Computed properties of RhNiCuSn (F-43m)

This crystal was built from RhNiCuGa (F-43m) by replacing Ga by Sn.

How was it computed?
Structure relaxed by r2SCAN in our DFT code. Relaxed separately: the hybrid HSE06 (our DFT code), PBEsol (our DFT code) and the machine-learned potential PET-OMat-S.

Computing times, on virtual CPUs of a shared Intel Xeon server
Method | k-points | One run
r2SCAN (our DFT code) | 11×11×11 | 68 s on 1 CPU
r2SCAN (GPAW) | 11×11×11 | not given
PBEsol (our DFT code) | 11×11×11 | 41 s on 1 CPU
r2SCAN (our DFT code, second run) | 11×11×11 | 31 s on 1 CPU
HSE06 (our DFT code) | 9×9×9 | 60 s on 4 CPUs
PET-OMat-S | n/a | 1.4 s on 1 CPU
One run is the wall time to compute the 4-atom cell from scratch, at fixed geometry with those k-points, plus any analysis of its bands, orbitals and charges, which differs between methods.

A machine-learned potential finds that this structure, once disturbed, distorts and gains at least 27 meV per atom. The properties listed below are for a state with no moment on Ni. The Fermi velocity is from interpolated bands, which at times puts it 10 to 20% too low. HSE06 tends to make a metal's bands too wide and its moments too large, so a GGA is often nearer to measurement. The density of states is a broadened average over interpolated bands, and can be 20% or more from the value at the Fermi level itself. A review of the runs doubts the density of states and mean Fermi velocity from r2SCAN (our DFT code), r2SCAN (our DFT code, second run) and HSE06 (our DFT code), as a missing or small moment may come from starting with too little spin, or none.

Where are the atoms?
The crystal is cubic (F-43m). Its primitive cell in JSON:
{"lattice_angstrom": [[0.0, 3.028, 3.028], [3.028, 0.0, 3.028], [3.028, 3.028, 0.0]], "species": ["Ni", "Cu", "Sn", "Rh"], "fractional": [[0.0, 0.0, 0.0], [0.75, 0.75, 0.75], [0.25, 0.25, 0.25], [0.5, 0.5, 0.5]]}

What does the calculation predict?
Property | r2SCAN | HSE06 | PBEsol | PET-OMat-S
Formation energy (eV/atom) | −0.198 | −0.325 | −0.228 | −0.205
Volume per atom (Å³) | 13.88 | 13.89 | 13.72 | 14.25
Density of states at E_F (states/eV per atom) | 0.59 | 0.47 | 0.61 | n/a
Highest phonon at Γ (cm⁻¹) | n/a | 215 | 219 | 208
Mean Fermi velocity (10⁵ m/s) | 4.6 | 5.6 | 4.5 | n/a

It has no band gap in r2SCAN, and the states at the Fermi level are mainly Ni d and Rh d. It has none in HSE06 either.

What is known of its stability?
At 0 K, PBEsol finds it unstable against strain, though HSE06 finds no imaginary vibration at the zone centre.